Relaxed structures: TiAu2Zn2

Films of TiAu2Zn2 were cut with (001), (010) or (110) faces. Each has the bulk's composition, and bare surfaces. Indices refer to the conventional cell of the ordered crystal (Cmcm). The in-plane lattice was held at the bulk's, and all atoms relaxed.

The (010) surface of TiAu2Zn2 (Cmcm), 8.6 Å film, relaxed in r2SCAN:
10
Lattice="4.3192 0 0 0 4.2244 0 0 0 19.9687" pbc="T T F"
Zn 3.239 2.112 6.458
Au 1.08 0 6.619
Ti 3.239 0 8.209
Zn 1.08 2.112 8.239
Au 3.239 2.112 9.886
Au 1.08 0 10.082
Zn 3.239 0 11.73
Ti 1.08 2.112 11.76
Au 3.239 2.112 13.35
Zn 1.08 0 13.51

The (010) surface of TiAu2Zn2 (Cmcm), 8.6 Å film, relaxed in PBEsol:
10
Lattice="4.3105 0 0 0 4.2001 0 0 0 19.9687" pbc="T T F"
Zn 3.233 2.1 6.493
Au 1.078 0 6.65
Ti 3.233 0 8.23
Zn 1.078 2.1 8.261
Au 3.233 2.1 9.9
Au 1.078 0 10.069
Zn 3.233 0 11.708
Ti 1.078 2.1 11.739
Au 3.233 2.1 13.318
Zn 1.078 0 13.476

The (010) surface of TiAu2Zn2 (Cmcm), 8.6 Å film, relaxed in r2SCAN+SOC:
10
Lattice="4.3054 0 0 0 4.2192 0 0 0 19.9687" pbc="T T F"
Zn 3.229 2.11 6.459
Au 1.076 0 6.636
Ti 3.229 0 8.213
Zn 1.076 2.11 8.242
Au 3.229 2.11 9.875
Au 1.076 0 10.093
Zn 3.229 0 11.726
Ti 1.076 2.11 11.756
Au 3.229 2.11 13.332
Zn 1.076 0 13.51

The (110) surface of TiAu2Zn2 (Cmcm), 8.2 Å film, relaxed in r2SCAN:
20
Lattice="4.3192 0 0 0 8.9391 0 0 0 20.7281" pbc="T T F"
Au 1.08 8.14 6.852
Ti 3.239 6.612 7.083
Au 1.08 4.663 7.418
Zn 1.08 1.693 7.607
Zn 3.239 3.029 7.962
Zn 3.239 0.235 8.24
Zn 1.08 6.842 9.053
Au 3.239 5.323 9.33
Ti 1.08 3.347 9.864
Au 1.08 0.187 10.196
Au 3.239 1.833 10.532
Ti 3.239 7.613 10.864
Au 1.08 5.636 11.398
Zn 3.239 4.118 11.675
Zn 1.08 1.785 12.488
Zn 1.08 7.931 12.766
Zn 3.239 0.327 13.121
Au 3.239 6.297 13.31
Ti 1.08 4.348 13.645
Au 3.239 2.82 13.876

The (110) surface of TiAu2Zn2 (Cmcm), 8.2 Å film, relaxed in PBEsol:
20
Lattice="4.3105 0 0 0 8.8354 0 0 0 20.7281" pbc="T T F"
Au 1.078 8.027 6.853
Ti 3.233 6.51 7.106
Au 1.078 4.59 7.448
Zn 1.078 1.663 7.627
Zn 3.233 2.974 7.989
Zn 3.233 0.202 8.26
Zn 1.078 6.754 9.045
Au 3.233 5.24 9.349
Ti 1.078 3.293 9.876
Au 1.078 0.202 10.164
Au 3.233 1.795 10.564
Ti 3.233 7.54 10.852
Au 1.078 5.593 11.379
Zn 3.233 4.078 11.683
Zn 1.078 1.795 12.468
Zn 1.078 7.858 12.739
Zn 3.233 0.334 13.102
Au 3.233 6.242 13.28
Ti 1.078 4.322 13.622
Au 3.233 2.805 13.875

The (110) surface of TiAu2Zn2 (Cmcm), 8.2 Å film, relaxed in r2SCAN+SOC:
20
Lattice="4.3054 0 0 0 8.9347 0 0 0 20.7281" pbc="T T F"
Au 1.076 8.127 6.873
Ti 3.229 6.586 7.067
Au 1.076 4.658 7.431
Zn 1.076 1.69 7.585
Zn 3.229 3.045 7.943
Zn 3.229 0.232 8.239
Zn 1.076 6.841 9.063
Au 3.229 5.332 9.33
Ti 1.076 3.347 9.861
Au 1.076 0.184 10.216
Au 3.229 1.836 10.512
Ti 3.229 7.607 10.867
Au 1.076 5.622 11.398
Zn 3.229 4.113 11.665
Zn 1.076 1.788 12.489
Zn 1.076 7.909 12.785
Zn 3.229 0.33 13.143
Au 3.229 6.296 13.297
Ti 1.076 4.368 13.661
Au 3.229 2.827 13.855
